Computed properties of GdDySi4 (I-4m2)

This crystal was modelled from DySi2 (I41/amd) by making a 1 + 1 superlattice of Dy and Gd (001) planes.

Method
PBEsol: plane-wave DFT (VASP), gave the structure
SevenNet-0: machine-learned potential, relaxed for itself

Computing times, on virtual CPUs of a shared server
Method | k-points | One run
PBEsol (VASP) | 9×9×9 | 10 min on 16 CPUs
SevenNet-0 | n/a | under 1 s on 1 CPU
One run is the wall time to compute the 6-atom cell from scratch, at fixed geometry with those k-points, plus any analysis of its bands, orbitals and charges, which differs between methods.

The density of states is a broadened average over interpolated bands, and can be 20% or more from the value at the Fermi level itself. PBEsol: Without U the 4f levels lie too near the Fermi level. The spins were started parallel, and another order may lie lower.

Structure
The crystal is tetragonal (I-4m2). Its primitive cell in extended XYZ format, in Å:
6
Lattice="3.994 0 0 0 3.994 0 -1.997 1.997 6.9993" pbc="T T T"
Si 0 1.997 2.336
Si 1.997 1.997 1.159
Si 0 1.997 4.663
Si 0 3.994 5.84
Gd 1.997 3.994 3.5
Dy 0 0 0

Stability
At 0 K, SevenNet-0 finds it unstable, with imaginary vibration at the zone centre (down to 62i cm⁻¹).

Properties
Property | Method and value
Formation energy (eV/atom) | PBEsol gives −0.679, SevenNet-0 gives −0.586
Spin moment per atom (μB) | PBEsol gives 1.87
Volume per atom (Å³) | PBEsol gives 18.61, SevenNet-0 gives 19.38
Density of states within 0.4 eV of E_F (states/eV per atom) | PBEsol gives 1.28

It has no band gap in PBEsol, and the states at the Fermi level are mainly Dy f.